Relaxed structures: Ga8TeSe7

A uniaxial stress strained Ga8TeSe7 along [11-20]. Positive strain is tensile. The atoms and the rest of the lattice relaxed, so that the only stress is the imposed one.

Ga8TeSe7 (P3m1), +0.5% uniaxial strain along [11-20], relaxed in PBE+D3(BJ) (VASP):
{"group": "Cm", "cell": {"a": 6.597, "b": 3.832, "c": 31.952, "beta": 90.0}, "sites": [["Ga", "2a", 0.0002, 0, 0.5349], ["Ga", "2a", 0.0002, 0, 0.4584], ["Ga", "2a", 0.1665, 0.5, 0.289], ["Ga", "2a", 0.1666, 0.5, 0.2124], ["Ga", "2a", 0.3332, 0, 0.7062], ["Ga", "2a", 0.3338, 0, 0.7824], ["Ga", "2a", 0.4998, 0.5, 0.9646], ["Ga", "2a", 0.4998, 0.5, 0.0411], ["Se", "2a", 0.0004, 0, 0.3251], ["Se", "2a", 0.0005, 0, 0.1762], ["Se", "2a", 0.1658, 0.5, 0.9283], ["Se", "2a", 0.1659, 0.5, 0.0773], ["Se", "2a", 0.3341, 0, 0.5711], ["Se", "2a", 0.3342, 0, 0.4221], ["Se", "2a", 0.4993, 0.5, 0.6699], ["Te", "2a", 0.4997, 0.5, 0.8262]]}

Ga8TeSe7 (P3m1), +1% uniaxial strain along [11-20], relaxed in PBE+D3(BJ) (VASP):
{"group": "Cm", "cell": {"a": 6.59, "b": 3.851, "c": 31.916, "beta": 90.0}, "sites": [["Ga", "2a", 0.0003, 0, 0.5349], ["Ga", "2a", 0.0004, 0, 0.4583], ["Ga", "2a", 0.1662, 0.5, 0.2891], ["Ga", "2a", 0.1664, 0.5, 0.2124], ["Ga", "2a", 0.3332, 0, 0.7062], ["Ga", "2a", 0.3344, 0, 0.7825], ["Ga", "2a", 0.4996, 0.5, 0.9645], ["Ga", "2a", 0.4997, 0.5, 0.0411], ["Se", "2a", 0.0007, 0, 0.3251], ["Se", "2a", 0.001, 0, 0.1762], ["Se", "2a", 0.165, 0.5, 0.9283], ["Se", "2a", 0.1651, 0.5, 0.0772], ["Se", "2a", 0.3349, 0, 0.571], ["Se", "2a", 0.335, 0, 0.4221], ["Se", "2a", 0.4987, 0.5, 0.67], ["Te", "2a", 0.4995, 0.5, 0.8261]]}

Ga8TeSe7 (P3m1), +1.5% uniaxial strain along [11-20], relaxed in PBE+D3(BJ) (VASP):
{"group": "Cm", "cell": {"a": 6.582, "b": 3.87, "c": 31.872, "beta": 90.0}, "sites": [["Ga", "2a", 0.0006, 0, 0.535], ["Ga", "2a", 0.0007, 0, 0.4582], ["Ga", "2a", 0.1658, 0.5, 0.2891], ["Ga", "2a", 0.1662, 0.5, 0.2124], ["Ga", "2a", 0.3332, 0, 0.7061], ["Ga", "2a", 0.3351, 0, 0.7825], ["Ga", "2a", 0.4993, 0.5, 0.9644], ["Ga", "2a", 0.4994, 0.5, 0.0412], ["Se", "2a", 0.0009, 0, 0.3251], ["Se", "2a", 0.0013, 0, 0.1762], ["Se", "2a", 0.1641, 0.5, 0.9282], ["Se", "2a", 0.1642, 0.5, 0.0772], ["Se", "2a", 0.3357, 0, 0.571], ["Se", "2a", 0.3359, 0, 0.4221], ["Se", "2a", 0.4981, 0.5, 0.67], ["Te", "2a", 0.4993, 0.5, 0.8262]]}

Ga8TeSe7 (P3m1), +1.5% uniaxial strain along [11-20], other dimensions held, relaxed in PBE+D3(BJ) (VASP):
{"group": "Cm", "cell": {"a": 6.604, "b": 3.87, "c": 31.999, "beta": 90.0}, "sites": [["Ga", "2a", 0.0005, 0, 0.4651], ["Ga", "2a", 0.0006, 0, 0.5416], ["Ga", "2a", 0.1661, 0.5, 0.7111], ["Ga", "2a", 0.1663, 0.5, 0.7876], ["Ga", "2a", 0.3333, 0, 0.2938], ["Ga", "2a", 0.3347, 0, 0.2176], ["Ga", "2a", 0.4994, 0.5, 0.0355], ["Ga", "2a", 0.4994, 0.5, 0.9589], ["Se", "2a", 0.0008, 0, 0.6752], ["Se", "2a", 0.0011, 0, 0.8235], ["Se", "2a", 0.1646, 0.5, 0.0715], ["Se", "2a", 0.1646, 0.5, 0.9231], ["Se", "2a", 0.3353, 0, 0.4292], ["Se", "2a", 0.3354, 0, 0.5775], ["Se", "2a", 0.4986, 0.5, 0.3297], ["Te", "2a", 0.4994, 0.5, 0.1742]]}
